Computed properties of TlTaSe4 (P-6m2)

TlTaSe4 was modelled from InTaSe4 (P-6m2; itself made from WS2 by substitution) by replacing In by Tl.

Method
r2SCAN+D3(BJ): meta-GGA DFT (VASP), gave the structure
rev-vdW-DF2: plane-wave DFT (VASP), relaxed for itself

Computing times, on virtual CPUs of a shared AMD EPYC server
Method | k-points | One run
r2SCAN+D3(BJ) (VASP) | 11×11×3 | not given
r2SCAN+D3(BJ) (GPAW) | 11×11×3 | 98 s on 4 CPUs
rev-vdW-DF2 (VASP) | 11×11×3 | not given
r2SCAN+rVV10 (VASP) | 11×11×3 | not given
One run is the wall time to compute the 6-atom cell from scratch, at fixed geometry with those k-points, plus any analysis of its bands, orbitals and charges, which differs between methods.

A machine-learned potential finds that this structure, once disturbed, distorts and gains at least 250 meV per atom. The density of states is a broadened average over interpolated bands, and can be 20% or more from the value at the Fermi level itself.

Structure
The crystal is hexagonal (P-6m2). Its primitive cell in fractional coordinates:
a, b, c = 3.564, 3.564, 13.194 Å; α, β, γ = 90°, 90°, 120°
Se 0 0 0.3767
Se 0.3333 0.6667 0.8573
Se 0 0 0.6233
Se 0.3333 0.6667 0.1427
Tl 0 0 0
Ta 0.3333 0.6667 0.5

Properties
Method | Formation energy (eV/atom) | Volume per atom (Å³) | Density of states at E_F (states/eV per atom)
r2SCAN+D3(BJ) | −0.285 | 24.19 | 0.80
rev-vdW-DF2 | −0.213 | 23.83 | 0.83

It has no band gap in r2SCAN+D3(BJ), and the states at the Fermi level are mainly Se p and Ta d.